Relaxed structures: Fe3Co2Ni

Shear strain was applied to Fe3Co2Ni between [100] and [001]. The strain is the decrease of the right angle between them, in hundredths of a radian. Only the atoms relaxed in the strained cells.

Fe3Co2Ni (P4/mmm), spin-polarized, relaxed in r2SCAN (VASP):
{"group": "P4/mmm", "cell": {"a": 2.858, "c": 8.382}, "sites": [["Co", "2h", 0.5, 0.5, 0.3312], ["Fe", "1b", 0, 0, 0.5], ["Fe", "2g", 0, 0, 0.1673], ["Ni", "1c", 0.5, 0.5, 0]]}

Fe3Co2Ni (P4/mmm), +1.8% shear strain between [100] and [001], spin-polarized, relaxed in r2SCAN (VASP):
{"group": "P2/m", "cell": {"a": 2.858, "b": 2.858, "c": 8.382, "beta": 91.03}, "sites": [["Co", "2n", 0.4996, 0.5, 0.3313], ["Fe", "1c", 0, 0, 0.5], ["Fe", "2m", 0.0009, 0, 0.8327], ["Ni", "1e", 0.5, 0.5, 0]]}

Fe3Co2Ni (P4/mmm), +1.8% shear strain between [100] and [001], spin-polarized, relaxed in PBEsol (VASP):
{"group": "P2/m", "cell": {"a": 2.835, "b": 2.835, "c": 8.193, "beta": 91.03}, "sites": [["Co", "2n", 0.4994, 0.5, 0.3313], ["Fe", "1c", 0, 0, 0.5], ["Fe", "2m", 0.0003, 0, 0.8329], ["Ni", "1e", 0.5, 0.5, 0]]}

Fe3Co2Ni (P4/mmm), +3.6% shear strain between [100] and [001], spin-polarized, relaxed in r2SCAN (VASP):
{"group": "P2/m", "cell": {"a": 2.859, "b": 2.858, "c": 8.383, "beta": 92.06}, "sites": [["Co", "2n", 0.4992, 0.5, 0.3313], ["Fe", "1c", 0, 0, 0.5], ["Fe", "2m", 0.0017, 0, 0.8327], ["Ni", "1e", 0.5, 0.5, 0]]}

Fe3Co2Ni (P4/mmm), +3.6% shear strain between [100] and [001], spin-polarized, relaxed in PBEsol (VASP):
{"group": "P2/m", "cell": {"a": 2.836, "b": 2.835, "c": 8.194, "beta": 92.06}, "sites": [["Co", "2n", 0.4988, 0.5, 0.3313], ["Fe", "1c", 0, 0, 0.5], ["Fe", "2m", 0.0006, 0, 0.833], ["Ni", "1e", 0.5, 0.5, 0]]}

Fe3Co2Ni (P4/mmm), +5.4% shear strain between [100] and [001], spin-polarized, relaxed in r2SCAN (VASP):
{"group": "P2/m", "cell": {"a": 2.859, "b": 2.858, "c": 8.385, "beta": 93.09}, "sites": [["Co", "2n", 0.4988, 0.5, 0.3314], ["Fe", "1c", 0, 0, 0.5], ["Fe", "2m", 0.0026, 0, 0.8327], ["Ni", "1e", 0.5, 0.5, 0]]}

Fe3Co2Ni (P4/mmm), +5.4% shear strain between [100] and [001], spin-polarized, relaxed in PBEsol (VASP):
{"group": "P2/m", "cell": {"a": 2.836, "b": 2.835, "c": 8.195, "beta": 93.09}, "sites": [["Co", "2n", 0.4983, 0.5, 0.3314], ["Fe", "1c", 0, 0, 0.5], ["Fe", "2m", 0.0009, 0, 0.833], ["Ni", "1e", 0.5, 0.5, 0]]}
